Relaxed structures: SnZnO2

In SnZnO2 at 6 GPa, every Sn atom was replaced by Ge, Cd or Pb. Each began in the structure of SnZnO2, and the atoms and the lattice relaxed at 6 GPa within its symmetry.

GeZnO2 (P4mm), at 6 GPa, relaxed in rev-vdW-DF2 (VASP):
{"group": "P4mm", "cell": {"a": 3.752, "c": 3.6}, "sites": [["Ge", "1b", 0.5, 0.5, 0.7619], ["O", "2c", 0, 0.5, 0.0186], ["Zn", "1a", 0, 0, 0.2008]]}

CdZnO2 (P4/mmm), at 6 GPa, relaxed in rev-vdW-DF2 (VASP):
{"group": "P4/mmm", "cell": {"a": 3.938, "c": 3.026}, "sites": [["Cd", "1d", 0.5, 0.5, 0.5], ["O", "2f", 0, 0.5, 0], ["Zn", "1a", 0, 0, 0]]}

PbZnO2 (P4mm), at 6 GPa, relaxed in rev-vdW-DF2 (VASP):
{"group": "P4mm", "cell": {"a": 3.989, "c": 3.591}, "sites": [["O", "2c", 0, 0.5, 0.0759], ["Pb", "1b", 0.5, 0.5, 0.7], ["Zn", "1a", 0, 0, 0.1483]]}
